Relaxed structures: BiBO3

In BiBO3, one O atom in 24 (site 1 of 3) was replaced by P or Se. All runs used one cell of 40 atoms, in which the atoms and the lattice relaxed.

P substituting for O (site 1 of 3) in BiBO3 (P21/c), 1 in 24, spin-polarized, relaxed in HSE06:
40
Lattice="-6.872 5.0704 -0.121 -6.9417 -5.1612 -0.0481 4.1634 -0.0323 8.0114" pbc="T T T"
O -8.349 -0.819 -0.02
O -1.305 -0.664 0.306
B -9.321 -1.399 0.736
B -2.334 -1.337 0.926
Bi -5.45 3.948 0.897
Bi -5.469 -1.395 1.044
O -9.186 -2.732 1.061
O -9.062 2.392 1.089
O -10.375 -0.641 1.214
O -3.476 -0.668 1.297
O -4.823 1.899 2.518
O -4.783 -3.334 2.696
O -5.974 -0.178 2.873
O 0.895 -0.202 2.938
Bi -9.604 1.325 2.929
B -5.901 1.196 3.006
Bi -2.775 1.376 2.953
B -5.927 -3.995 3.093
O -6.985 -3.321 3.617
O -6.948 1.849 3.608
O -2.63 -1.921 4.214
O -2.655 3.141 4.151
Bi -6.828 -1.428 4.791
B -3.7 -1.279 4.802
B -3.657 3.791 4.821
Bi 0.039 -1.445 4.959
O -3.607 0.079 5.038
O -10.386 -0.045 5.079
O -4.81 -1.978 5.179
O -4.795 3.119 5.22
O -6.521 0.399 6.352
O 0.813 0.591 6.527
O -7.08 -2.38 6.799
O -0.583 -2.523 6.883
Bi -4.417 1.016 6.881
B -7.486 1.178 6.929
B -0.152 1.441 6.929
Bi -4.092 -4.069 7.029
O -8.485 0.617 7.701
P -1.764 0.773 7.727

P substituting for O (site 1 of 3) in BiBO3 (P21/c), 1 in 24, spin-polarized, relaxed in PBEsol:
40
Lattice="-6.6827 5.0261 -0.006 -6.7563 -5.1233 0.0699 3.9186 -0.0316 7.8716" pbc="T T T"
O -8.026 -0.823 0.148
P -5.749 1.009 0.176
O -1.24 -0.701 0.278
B -9.009 -1.424 0.895
B -2.294 -1.363 0.889
Bi -5.374 3.85 0.958
Bi -5.432 -1.411 1.092
O -8.917 2.285 1.061
O -8.884 -2.782 1.153
O -10.047 -0.676 1.434
O -3.383 -0.666 1.37
O -4.718 1.898 2.598
O -4.746 -3.32 2.713
O 0.743 -0.227 2.949
O -5.824 -0.212 3.02
Bi -9.367 1.181 3.014
Bi -2.643 1.256 2.987
B -5.793 1.175 3.095
B -5.876 -3.974 3.16
O -6.94 -3.271 3.669
O -6.869 1.82 3.664
O -2.561 -1.965 4.208
O -2.569 3.069 4.222
B -3.618 -1.303 4.81
B -3.61 3.738 4.826
Bi -6.772 -1.364 4.855
Bi -0.125 -1.373 4.894
O -3.484 0.063 5.011
O -10.217 -0.016 5.071
O -4.723 -1.992 5.256
O -4.723 3.063 5.308
O -6.42 0.475 6.421
O 0.551 0.599 6.429
O -0.741 -2.423 6.871
O -7.041 -2.29 6.891
Bi -4.318 1.078 6.885
B -0.342 1.48 6.948
Bi -4.11 -3.973 6.986
B -7.423 1.225 6.996
O -8.448 0.617 7.696

P substituting for O (site 1 of 3) in BiBO3 (P21/c), 1 in 24, spin-polarized, relaxed in r2SCAN:
40
Lattice="-6.8035 5.0397 -0.065 -6.897 -5.1628 -0.0075 4.0746 -0.0108 7.8839" pbc="T T T"
O -8.261 -0.823 0.059
O -1.299 -0.641 0.323
B -9.242 -1.427 0.789
B -2.335 -1.337 0.914
Bi -5.429 3.859 0.936
O -9.107 -2.773 1.076
Bi -5.489 -1.444 1.057
O -8.995 2.346 1.087
O -10.3 -0.682 1.288
O -3.478 -0.686 1.319
O -4.776 1.886 2.517
O -4.761 -3.345 2.679
O -5.948 -0.174 2.919
Bi -2.717 1.294 2.946
O 0.882 -0.213 2.953
Bi -9.503 1.232 2.954
B -5.868 1.204 3.015
B -5.906 -3.996 3.091
O -6.982 -3.307 3.567
O -6.925 1.885 3.572
O -2.628 -1.963 4.2
O -2.632 3.077 4.166
Bi -6.857 -1.393 4.765
B -3.704 -1.297 4.759
B -3.644 3.766 4.788
Bi -0.039 -1.365 4.886
O -10.323 -0.056 5.035
O -3.593 0.069 4.963
O -4.822 -1.978 5.153
O -4.793 3.118 5.205
O -6.534 0.416 6.29
O 0.759 0.624 6.402
O -7.048 -2.346 6.816
Bi -4.421 1.068 6.819
O -0.638 -2.487 6.859
B -7.49 1.175 6.911
B -0.193 1.468 6.857
Bi -4.091 -3.994 6.951
O -8.492 0.595 7.664
P -1.795 0.804 7.667

Se substituting for O (site 1 of 3) in BiBO3 (P21/c), 1 in 24, relaxed in PBEsol:
40
Lattice="-6.7421 4.9884 -0.0457 -6.8691 -5.1556 -0.0095 4.04 0.0203 7.9038" pbc="T T T"
O -8.165 -0.935 0.011
O -1.244 -0.659 0.344
B -9.153 -1.481 0.784
B -2.297 -1.35 0.912
Bi -5.346 3.802 0.972
O -9.078 -2.839 1.066
Bi -5.428 -1.509 1.085
O -8.93 2.271 1.077
O -10.167 -0.688 1.31
O -3.439 -0.679 1.324
O -4.759 -3.312 2.634
O -4.731 1.915 2.631
O -5.911 -0.188 2.923
O 0.913 -0.214 3.008
Bi -9.408 1.191 2.975
B -5.833 1.192 3.048
Bi -2.694 1.249 2.991
B -5.888 -3.984 3.088
O -6.981 -3.298 3.54
O -6.916 1.859 3.596
O -2.609 -1.927 4.183
O -2.563 3.045 4.23
Bi -6.859 -1.389 4.746
B -3.716 -1.304 4.741
B -3.585 3.74 4.842
Bi -0.041 -1.321 4.907
O -3.661 0.074 4.913
O -10.243 -0.065 5.053
O -4.81 -2.024 5.152
O -4.731 3.09 5.295
O -6.554 0.412 6.285
O 0.712 0.636 6.434
O -7.039 -2.285 6.819
Bi -4.452 1.013 6.8
O -0.624 -2.419 6.909
B -0.2 1.522 6.884
Bi -4.085 -3.952 6.984
B -7.472 1.189 6.953
O -8.474 0.638 7.73
Se -1.831 0.892 7.78

Se substituting for O (site 1 of 3) in BiBO3 (P21/c), 1 in 24, relaxed in r2SCAN:
40
Lattice="-6.8668 5.0241 -0.1269 -6.9778 -5.1682 -0.0765 4.1955 0.0011 7.9194" pbc="T T T"
O -8.385 -0.875 -0.089
O -1.312 -0.616 0.337
B -9.353 -1.454 0.673
B -2.351 -1.331 0.892
Bi -5.433 3.814 0.92
O -9.233 -2.801 0.966
Bi -5.488 -1.51 1.038
O -9.065 2.341 1.002
O -10.394 -0.7 1.19
O -3.519 -0.694 1.271
O -4.781 1.893 2.543
O -4.771 -3.34 2.574
O -5.999 -0.164 2.862
Bi -9.558 1.243 2.856
Bi -2.747 1.277 2.932
B -5.913 -3.986 3.032
O 0.985 -0.201 3.028
B -5.895 1.209 2.985
O -6.993 -3.281 3.463
O -6.956 1.906 3.528
O -2.665 -1.942 4.15
O -2.628 3.045 4.166
Bi -6.91 -1.388 4.678
B -3.778 -1.306 4.667
O -3.736 0.07 4.829
B -3.633 3.761 4.769
Bi 0.043 -1.329 4.916
O -10.377 -0.07 4.937
O -4.882 -2.012 5.051
O -4.796 3.132 5.189
O -6.519 0.401 6.221
O 0.891 0.662 6.45
Bi -4.447 1.023 6.72
O -7.051 -2.316 6.761
Bi -4.041 -3.98 6.931
O -0.508 -2.494 6.92
B -7.468 1.154 6.87
B -0.068 1.509 6.861
O -8.478 0.57 7.6
Se -1.748 0.756 7.554
